Relaxed structures: ZrTiIr4Cu2

Hydrostatic pressure was applied to ZrTiIr4Cu2. The atoms and the lattice relaxed at each pressure.

ZrTiIr4Cu2 (P4/mmm), at 2 GPa, relaxed in r2SCAN (VASP):
{"group": "P4/mmm", "cell": {"a": 3.958, "c": 14.61}, "sites": [["Cu", "2h", 0.5, 0.5, 0.1197], ["Cu", "2h", 0.5, 0.5, 0.3695], ["Ir", "2e", 0, 0.5, 0.5], ["Ir", "2f", 0, 0.5, 0], ["Ir", "4i", 0, 0.5, 0.239], ["Ti", "2g", 0, 0, 0.1207], ["Zr", "2g", 0, 0, 0.3705]]}

ZrTiIr4Cu2 (P4/mmm), at 2 GPa, relaxed in PBEsol (VASP):
{"group": "P4/mmm", "cell": {"a": 3.922, "c": 14.616}, "sites": [["Cu", "2h", 0.5, 0.5, 0.1199], ["Cu", "2h", 0.5, 0.5, 0.3697], ["Ir", "2e", 0, 0.5, 0.5], ["Ir", "2f", 0, 0.5, 0], ["Ir", "4i", 0, 0.5, 0.2394], ["Ti", "2g", 0, 0, 0.1207], ["Zr", "2g", 0, 0, 0.3706]]}

ZrTiIr4Cu2 (P4/mmm), at 4 GPa, relaxed in r2SCAN (VASP):
{"group": "P4/mmm", "cell": {"a": 3.948, "c": 14.572}, "sites": [["Cu", "2h", 0.5, 0.5, 0.1197], ["Cu", "2h", 0.5, 0.5, 0.3695], ["Ir", "2e", 0, 0.5, 0.5], ["Ir", "2f", 0, 0.5, 0], ["Ir", "4i", 0, 0.5, 0.2391], ["Ti", "2g", 0, 0, 0.1207], ["Zr", "2g", 0, 0, 0.3705]]}

ZrTiIr4Cu2 (P4/mmm), at 4 GPa, relaxed in PBEsol (VASP):
{"group": "P4/mmm", "cell": {"a": 3.912, "c": 14.578}, "sites": [["Cu", "2h", 0.5, 0.5, 0.1199], ["Cu", "2h", 0.5, 0.5, 0.3697], ["Ir", "2e", 0, 0.5, 0.5], ["Ir", "2f", 0, 0.5, 0], ["Ir", "4i", 0, 0.5, 0.2394], ["Ti", "2g", 0, 0, 0.1207], ["Zr", "2g", 0, 0, 0.3706]]}

ZrTiIr4Cu2 (P4/mmm), at 6 GPa, relaxed in r2SCAN (VASP):
{"group": "P4/mmm", "cell": {"a": 3.938, "c": 14.535}, "sites": [["Cu", "2h", 0.5, 0.5, 0.1197], ["Cu", "2h", 0.5, 0.5, 0.3695], ["Ir", "2e", 0, 0.5, 0.5], ["Ir", "2f", 0, 0.5, 0], ["Ir", "4i", 0, 0.5, 0.2391], ["Ti", "2g", 0, 0, 0.1207], ["Zr", "2g", 0, 0, 0.3705]]}

ZrTiIr4Cu2 (P4/mmm), at 6 GPa, relaxed in PBEsol (VASP):
{"group": "P4/mmm", "cell": {"a": 3.903, "c": 14.541}, "sites": [["Cu", "2h", 0.5, 0.5, 0.1199], ["Cu", "2h", 0.5, 0.5, 0.3697], ["Ir", "2e", 0, 0.5, 0.5], ["Ir", "2f", 0, 0.5, 0], ["Ir", "4i", 0, 0.5, 0.2394], ["Ti", "2g", 0, 0, 0.1207], ["Zr", "2g", 0, 0, 0.3706]]}

ZrTiIr4Cu2 (P4/mmm), at 8 GPa, relaxed in r2SCAN (VASP):
{"group": "P4/mmm", "cell": {"a": 3.929, "c": 14.499}, "sites": [["Cu", "2h", 0.5, 0.5, 0.1197], ["Cu", "2h", 0.5, 0.5, 0.3695], ["Ir", "2e", 0, 0.5, 0.5], ["Ir", "2f", 0, 0.5, 0], ["Ir", "4i", 0, 0.5, 0.2391], ["Ti", "2g", 0, 0, 0.1207], ["Zr", "2g", 0, 0, 0.3705]]}

ZrTiIr4Cu2 (P4/mmm), at 8 GPa, relaxed in PBEsol (VASP):
{"group": "P4/mmm", "cell": {"a": 3.894, "c": 14.505}, "sites": [["Cu", "2h", 0.5, 0.5, 0.1199], ["Cu", "2h", 0.5, 0.5, 0.3698], ["Ir", "2e", 0, 0.5, 0.5], ["Ir", "2f", 0, 0.5, 0], ["Ir", "4i", 0, 0.5, 0.2395], ["Ti", "2g", 0, 0, 0.1207], ["Zr", "2g", 0, 0, 0.3706]]}
